Computed properties of MgHfRe2Fe2 (Pm)

The starting structure is that of ScRe2 (P6_3/mmc), with Sc replaced by equal parts of Mg and Hf and half of the Re replaced by Fe in one ordered arrangement.

Method
PBEsol: plane-wave DFT, gave the structure
MACE-MPA-0: machine-learned potential, relaxed for itself
r2SCAN: meta-GGA DFT, at the PBEsol geometry

Computing times, on virtual CPUs of a shared Intel Xeon (Granite Rapids) server
Method | k-points | One run
PBEsol | 7×4×7 | 2.2 min on 16 CPUs
r2SCAN | 7×4×7 | 4 min on 6 CPUs
MACE-MPA-0 | n/a | under 1 s on 1 CPU
One run is the wall time to compute the 12-atom cell from scratch, at fixed geometry with those k-points, plus any analysis of its bands, orbitals and charges, which differs between methods.

The density of states is a broadened average over interpolated bands, and can be 20% or more from the value at the Fermi level itself. The spins were started parallel, and another order may lie lower.

Structure
The crystal is monoclinic (Pm). Its primitive cell in extended XYZ format, in Å:
12
Lattice="-4.9834 0 0.013 0 -8.2135 0 2.4805 0 4.3231" pbc="T T T"
Mg -2.491 -1.508 1.468
Mg -2.491 -6.705 1.468
Fe -2.5 -4.107 2.853
Fe 1.195 0 3.565
Fe -4.971 -6.165 0.02
Fe -4.971 -2.049 0.02
Hf 0.011 -5.67 2.912
Hf 0.011 -2.544 2.912
Re -0.022 0 1.428
Re -3.741 -4.107 0.732
Re -1.241 0 3.579
Re -1.271 -4.107 0.751

Properties
Formation energy (eV/atom): PBEsol gives −0.098, MACE-MPA-0 gives −0.073
Spin moment per atom (μB): PBEsol gives 0.29, r2SCAN gives 0.58
Volume per atom (Å³): PBEsol gives 14.77, MACE-MPA-0 gives 15.50
Bulk modulus (GPa): MACE-MPA-0 gives 165
Density of states within 0.4 eV of E_F (states/eV per atom): PBEsol gives 0.91, r2SCAN gives 0.69

It has no band gap in PBEsol, and the states at the Fermi level are mainly Fe d and Re d.

Stability
At 0 K, MACE-MPA-0 finds no imaginary vibration in a supercell of 48 atoms.